Relaxed structures: Au15AgIn4

In Au15AgIn4, one In atom in 8 (site 2 of 2) was replaced by Al, Zn or Sn. All runs used one cell of 40 atoms, in which the atoms and the lattice relaxed.

Au15AgIn4 (P4/mmm), relaxed in PBEsol:
{"group": "P4/mmm", "cell": {"a": 4.157, "c": 20.486}, "sites": [["Ag", "1a", 0, 0, 0], ["Au", "1c", 0.5, 0.5, 0], ["Au", "2e", 0, 0.5, 0.5], ["Au", "2h", 0.5, 0.5, 0.1975], ["Au", "2h", 0.5, 0.5, 0.3985], ["Au", "4i", 0, 0.5, 0.097], ["Au", "4i", 0, 0.5, 0.2978], ["In", "2g", 0, 0, 0.1962], ["In", "2g", 0, 0, 0.3991]]}

Al substituting for In (site 2 of 2) in Au15AgIn4 (P4/mmm), 1 in 8, relaxed in PBEsol:
40
Lattice="-4.1488 4.149 0.0009 -4.149 -4.1492 0.0012 4.1436 -0.0006 20.405" pbc="T T T"
Ag -4.146 -0.002 0.005
Au -6.22 2.072 0.011
Au -2.071 2.072 0.01
Ag -4.145 4.147 0.017
Au -4.145 -2.068 2.005
Au -6.211 -0.002 2.006
Au -2.08 -0.002 2.004
Au -4.146 2.063 2.005
In 0.003 -0.002 3.999
Au -2.073 -2.074 4.078
In -4.147 -0.002 4.075
Au -2.072 2.07 4.077
Au -4.149 -2.125 6.146
Au -6.263 -0.003 6.138
Au -2.03 -0.003 6.147
Au -4.149 2.119 6.143
Au -2.078 -2.084 8.128
In -4.149 -0.003 8.136
Al 0.002 -0.003 8.138
Au -2.079 2.079 8.127
Au -0.002 -2.032 10.121
Au -2.031 -0.002 10.117
Au 2.032 -0.003 10.127
Au -0.002 2.027 10.12
Au -2.074 -2.081 12.214
In -4.144 -0.003 12.178
In -0.003 -0.003 12.247
Au -2.074 2.074 12.214
Au 0 -2.085 14.291
Au -2.082 -0.003 14.29
Au 2.081 -0.003 14.292
Au 0 2.079 14.29
Au -2.076 -2.077 16.356
In -4.15 -0.003 16.385
In -0.001 -0.003 16.38
Au -2.075 2.071 16.356
Au -0.002 -2.079 18.422
Au -2.077 -0.003 18.422
Au 2.074 -0.003 18.421
Au -0.002 2.073 18.422

Al substituting for In (site 2 of 2) in Au15AgIn4 (P4/mmm), 1 in 8, relaxed in r2SCAN (doubtful: this method may have relaxed the cell to another structure than the given one):
40
Lattice="-4.194 4.2038 -0.0023 -4.1937 -4.2035 -0.0013 4.2028 -0.0027 20.5126" pbc="T T T"
Au -6.28 -2.108 0.003
Ag -8.375 -0.001 0.007
Ag -4.184 -0.001 -0.001
Au -6.28 2.106 0.002
Au -4.185 -2.094 2.015
Au -6.273 -0.001 2.017
Au -2.093 -0.002 2.01
Au -4.186 2.091 2.014
In -0.011 -0.002 4.023
Au -2.102 -2.049 4.102
In -4.172 -0.002 4.082
Au -2.103 2.046 4.1
Au -6.337 -0.003 6.043
Au -4.213 -2.09 6.138
Au -4.211 2.083 6.141
Au -1.917 -0.005 6.404
Au -2.232 -2.283 8.168
In -4.217 -0.004 8.172
Al 0.055 -0.005 8.205
Au -2.227 2.272 8.168
Au -1.974 -0.005 9.996
Au -0.026 -2.091 10.196
Au -0.028 2.083 10.198
Au 2.074 -0.004 10.299
In -4.15 -0.004 12.243
Au -2.095 -2.076 12.28
In -0.01 -0.004 12.312
Au -2.095 2.069 12.281
Au 0.019 -2.115 14.365
Au -2.082 -0.004 14.363
Au 2.127 -0.004 14.369
Au 0.019 2.107 14.365
Au -2.077 -2.095 16.43
Au -2.078 2.087 16.43
In -4.178 -0.004 16.465
In 0.025 -0.004 16.46
Au 0.02 -2.106 18.507
Au -2.077 -0.004 18.511
Au 2.118 -0.004 18.5
Au 0.02 2.098 18.506

Zn substituting for In (site 2 of 2) in Au15AgIn4 (P4/mmm), 1 in 8, relaxed in PBEsol:
{"group": "I4mm", "cell": {"a": 5.873, "c": 40.679}, "sites": [["Ag", "2a", 0, 0, 0.0005], ["Ag", "2a", 0, 0, 0.5003], ["Au", "4b", 0, 0.5, 0.0004], ["Au", "4b", 0, 0.5, 0.1001], ["Au", "4b", 0, 0.5, 0.1994], ["Au", "4b", 0, 0.5, 0.2993], ["Au", "4b", 0, 0.5, 0.4008], ["Au", "8c", 0.2454, 0.2454, 0.1507], ["Au", "8c", 0.2454, 0.2454, 0.2483], ["Au", "8c", 0.2492, 0.2492, 0.5494], ["Au", "8c", 0.2494, 0.2494, 0.8502], ["Au", "8c", 0.2499, 0.2499, 0.9515], ["In", "2a", 0, 0, 0.0987], ["In", "2a", 0, 0, 0.2999], ["In", "2a", 0, 0, 0.4014], ["In", "2a", 0, 0, 0.6], ["In", "2a", 0, 0, 0.6996], ["In", "2a", 0, 0, 0.7986], ["In", "2a", 0, 0, 0.9015], ["Zn", "2a", 0, 0, 0.1996]]}

Zn substituting for In (site 2 of 2) in Au15AgIn4 (P4/mmm), 1 in 8, relaxed in r2SCAN:
{"group": "I4mm", "cell": {"a": 5.935, "c": 40.955}, "sites": [["Ag", "2a", 0, 0, 0.0005], ["Ag", "2a", 0, 0, 0.5003], ["Au", "4b", 0, 0.5, 0.0004], ["Au", "4b", 0, 0.5, 0.1003], ["Au", "4b", 0, 0.5, 0.1995], ["Au", "4b", 0, 0.5, 0.2992], ["Au", "4b", 0, 0.5, 0.4006], ["Au", "8c", 0.2449, 0.2449, 0.1509], ["Au", "8c", 0.245, 0.245, 0.2482], ["Au", "8c", 0.2491, 0.2491, 0.5496], ["Au", "8c", 0.2493, 0.2493, 0.85], ["Au", "8c", 0.2499, 0.2499, 0.9513], ["In", "2a", 0, 0, 0.0988], ["In", "2a", 0, 0, 0.2999], ["In", "2a", 0, 0, 0.4013], ["In", "2a", 0, 0, 0.6002], ["In", "2a", 0, 0, 0.6996], ["In", "2a", 0, 0, 0.7985], ["In", "2a", 0, 0, 0.9013], ["Zn", "2a", 0, 0, 0.1997]]}

Sn substituting for In (site 2 of 2) in Au15AgIn4 (P4/mmm), 1 in 8, relaxed in PBEsol:
{"group": "I4mm", "cell": {"a": 5.898, "c": 40.843}, "sites": [["Ag", "2a", 0, 0, 0.4999], ["Ag", "2a", 0, 0, 0.9998], ["Au", "4b", 0, 0.5, 0.0984], ["Au", "4b", 0, 0.5, 0.1993], ["Au", "4b", 0, 0.5, 0.3011], ["Au", "4b", 0, 0.5, 0.4013], ["Au", "4b", 0, 0.5, 0.4998], ["Au", "8c", 0.2487, 0.2487, 0.6484], ["Au", "8c", 0.2489, 0.2489, 0.7505], ["Au", "8c", 0.2496, 0.2496, 0.0483], ["Au", "8c", 0.2498, 0.2498, 0.3514], ["Au", "8c", 0.2499, 0.2499, 0.4514], ["In", "2a", 0, 0, 0.098], ["In", "2a", 0, 0, 0.3007], ["In", "2a", 0, 0, 0.402], ["In", "2a", 0, 0, 0.5976], ["In", "2a", 0, 0, 0.6996], ["In", "2a", 0, 0, 0.801], ["In", "2a", 0, 0, 0.902], ["Sn", "2a", 0, 0, 0.1996]]}

Sn substituting for In (site 2 of 2) in Au15AgIn4 (P4/mmm), 1 in 8, relaxed in r2SCAN:
{"group": "I4mm", "cell": {"a": 5.978, "c": 40.888}, "sites": [["Ag", "2a", 0, 0, 0.4999], ["Ag", "2a", 0, 0, 0.9998], ["Au", "4b", 0, 0.5, 0.0987], ["Au", "4b", 0, 0.5, 0.1993], ["Au", "4b", 0, 0.5, 0.3011], ["Au", "4b", 0, 0.5, 0.401], ["Au", "4b", 0, 0.5, 0.4998], ["Au", "8c", 0.2485, 0.2485, 0.6485], ["Au", "8c", 0.2487, 0.2487, 0.7505], ["Au", "8c", 0.2496, 0.2496, 0.0485], ["Au", "8c", 0.2498, 0.2498, 0.4512], ["Au", "8c", 0.2499, 0.2499, 0.3512], ["In", "2a", 0, 0, 0.0982], ["In", "2a", 0, 0, 0.3005], ["In", "2a", 0, 0, 0.4019], ["In", "2a", 0, 0, 0.5977], ["In", "2a", 0, 0, 0.6997], ["In", "2a", 0, 0, 0.8008], ["In", "2a", 0, 0, 0.9019], ["Sn", "2a", 0, 0, 0.1997]]}
